Relaxed structures: GaB2As3

In GaB2As3, one B atom in 16 (site 1 of 4) was replaced by Zn or Cd. All runs used one cell of 48 atoms, in which the atoms and the lattice relaxed.

GaB2As3 (P3m1), relaxed in r2SCAN (VASP):
{"group": "P3m1", "cell": {"a": 3.587, "c": 17.839}, "sites": [["As", "1a", 0, 0, 0.1032], ["As", "1a", 0, 0, 0.6444], ["As", "1b", "1/3", "2/3", 0.4502], ["As", "1b", "1/3", "2/3", 0.9505], ["As", "1c", "2/3", "1/3", 0.2974], ["As", "1c", "2/3", "1/3", 0.7975], ["B", "1a", 0, 0, 0.9873], ["B", "1b", "1/3", "2/3", 0.3343], ["B", "1b", "1/3", "2/3", 0.8343], ["B", "1c", "2/3", "1/3", 0.6813], ["Ga", "1a", 0, 0, 0.5083], ["Ga", "1c", "2/3", "1/3", 0.1612]]}

GaB2As3 (P3m1), relaxed in PBEsol (GPAW):
{"group": "P3m1", "cell": {"a": 3.575, "c": 17.904}, "sites": [["As", "1a", 0, 0, 0.1008], ["As", "1a", 0, 0, 0.6463], ["As", "1b", "1/3", "2/3", 0.4494], ["As", "1b", "1/3", "2/3", 0.9496], ["As", "1c", "2/3", "1/3", 0.2982], ["As", "1c", "2/3", "1/3", 0.7979], ["B", "1a", 0, 0, 0.9856], ["B", "1b", "1/3", "2/3", 0.3343], ["B", "1b", "1/3", "2/3", 0.8339], ["B", "1c", "2/3", "1/3", 0.6822], ["Ga", "1a", 0, 0, 0.51], ["Ga", "1c", "2/3", "1/3", 0.1617]]}

Zn substituting for B (site 1 of 4) in GaB2As3 (P3m1), 1 in 16, relaxed in r2SCAN (VASP):
{"group": "P3m1", "cell": {"a": 7.199, "c": 18.012}, "sites": [["As", "1a", 0, 0, 0.3555], ["As", "1a", 0, 0, 0.8801], ["As", "1b", "1/3", "2/3", 0.2074], ["As", "1b", "1/3", "2/3", 0.7031], ["As", "1c", "2/3", "1/3", 0.0516], ["As", "1c", "2/3", "1/3", 0.5467], ["As", "3d", 0.0001, 0.5, 0.3557], ["As", "3d", 0.0006, 0.5003, 0.8998], ["As", "3d", 0.167, 0.3339, 0.5501], ["As", "3d", 0.1754, 0.3507, 0.0531], ["As", "3d", "1/3", "1/6", 0.2031], ["As", "3d", 0.3393, 0.1696, 0.7001], ["B", "1b", "1/3", "2/3", 0.3209], ["B", "1c", "2/3", "1/3", 0.167], ["B", "1c", "2/3", "1/3", 0.6603], ["B", "3d", 0.0067, 0.5034, 0.0163], ["B", "3d", 0.167, 0.3339, 0.6654], ["B", "3d", 0.1699, 0.3399, 0.1678], ["B", "3d", 0.3333, 0.1667, 0.3187], ["Ga", "1a", 0, 0, 0.4911], ["Ga", "1b", "1/3", "2/3", 0.8398], ["Ga", "3d", 0.0015, 0.5008, 0.4902], ["Ga", "3d", 0.3448, 0.1724, 0.8354], ["Zn", "1a", 0, 0, 0.0092]]}

Zn substituting for B (site 1 of 4) in GaB2As3 (P3m1), 1 in 16, relaxed in PBEsol (GPAW):
{"group": "P3m1", "cell": {"a": 7.176, "c": 18.073}, "sites": [["As", "1a", 0, 0, 0.3539], ["As", "1a", 0, 0, 0.8801], ["As", "1b", "1/3", "2/3", 0.2066], ["As", "1b", "1/3", "2/3", 0.7029], ["As", "1c", "2/3", "1/3", 0.0524], ["As", "1c", "2/3", "1/3", 0.5468], ["As", "3d", 0.0003, 0.5001, 0.3539], ["As", "3d", 0.001, 0.5005, 0.9024], ["As", "3d", 0.1669, 0.3338, 0.5513], ["As", "3d", 0.1749, 0.3498, 0.0537], ["As", "3d", 0.3331, 0.1665, 0.2027], ["As", "3d", 0.34, 0.17, 0.6995], ["B", "1b", "1/3", "2/3", 0.3198], ["B", "1c", "2/3", "1/3", 0.1673], ["B", "1c", "2/3", "1/3", 0.6598], ["B", "3d", 0.0063, 0.5032, 0.0181], ["B", "3d", 0.1669, 0.3338, 0.6659], ["B", "3d", 0.1696, 0.3391, 0.168], ["B", "3d", 0.3333, 0.1667, 0.3179], ["Ga", "1a", 0, 0, 0.4897], ["Ga", "1b", "1/3", "2/3", 0.84], ["Ga", "3d", 0.0024, 0.5012, 0.4886], ["Ga", "3d", 0.348, 0.174, 0.8353], ["Zn", "1a", 0, 0, 0.0087]]}

Cd substituting for B (site 1 of 4) in GaB2As3 (P3m1), 1 in 16, relaxed in r2SCAN (VASP):
{"group": "P3m1", "cell": {"a": 7.225, "c": 18.08}, "sites": [["As", "1a", 0, 0, 0.3566], ["As", "1a", 0, 0, 0.8612], ["As", "1b", "1/3", "2/3", 0.2094], ["As", "1b", "1/3", "2/3", 0.7036], ["As", "1c", "2/3", "1/3", 0.053], ["As", "1c", "2/3", "1/3", 0.5444], ["As", "3d", 0.0006, 0.5003, 0.3566], ["As", "3d", 0.0023, 0.5012, 0.901], ["As", "3d", 0.167, 0.3341, 0.5506], ["As", "3d", 0.179, 0.3581, 0.0558], ["As", "3d", 0.3335, 0.1668, 0.2045], ["As", "3d", 0.344, 0.172, 0.6988], ["B", "1b", "1/3", "2/3", 0.3221], ["B", "1c", "2/3", "1/3", 0.1682], ["B", "1c", "2/3", "1/3", 0.6568], ["B", "3d", 0.007, 0.5035, 0.0176], ["B", "3d", 0.1671, 0.3342, 0.6657], ["B", "3d", 0.1701, 0.3402, 0.1696], ["B", "3d", 0.3333, 0.1666, 0.3198], ["Cd", "1a", 0, 0, 0.9969], ["Ga", "1a", 0, 0, 0.4922], ["Ga", "1b", "1/3", "2/3", 0.8405], ["Ga", "3d", 0.003, 0.5015, 0.4906], ["Ga", "3d", 0.3567, 0.1783, 0.8343]]}

Cd substituting for B (site 1 of 4) in GaB2As3 (P3m1), 1 in 16, relaxed in PBEsol (GPAW):
{"group": "P3m1", "cell": {"a": 7.192, "c": 18.142}, "sites": [["As", "1a", 0, 0, 0.3551], ["As", "1a", 0, 0, 0.8594], ["As", "1b", "1/3", "2/3", 0.2082], ["As", "1b", "1/3", "2/3", 0.7036], ["As", "1c", "2/3", "1/3", 0.0539], ["As", "1c", "2/3", "1/3", 0.5443], ["As", "3d", 0.0011, 0.5005, 0.3547], ["As", "3d", 0.0036, 0.5018, 0.9042], ["As", "3d", 0.167, 0.3339, 0.5522], ["As", "3d", 0.1773, 0.3546, 0.0562], ["As", "3d", 0.3332, 0.1666, 0.2042], ["As", "3d", 0.3451, 0.1725, 0.6983], ["B", "1b", "1/3", "2/3", 0.3206], ["B", "1c", "2/3", "1/3", 0.1687], ["B", "1c", "2/3", "1/3", 0.656], ["B", "3d", 0.0063, 0.5031, 0.0197], ["B", "3d", 0.167, 0.3341, 0.6666], ["B", "3d", 0.1694, 0.3388, 0.1697], ["B", "3d", 0.3332, 0.1666, 0.319], ["Cd", "1a", 0, 0, 0.9943], ["Ga", "1a", 0, 0, 0.491], ["Ga", "1b", "1/3", "2/3", 0.8406], ["Ga", "3d", 0.0046, 0.5023, 0.489], ["Ga", "3d", 0.3627, 0.1813, 0.8343]]}
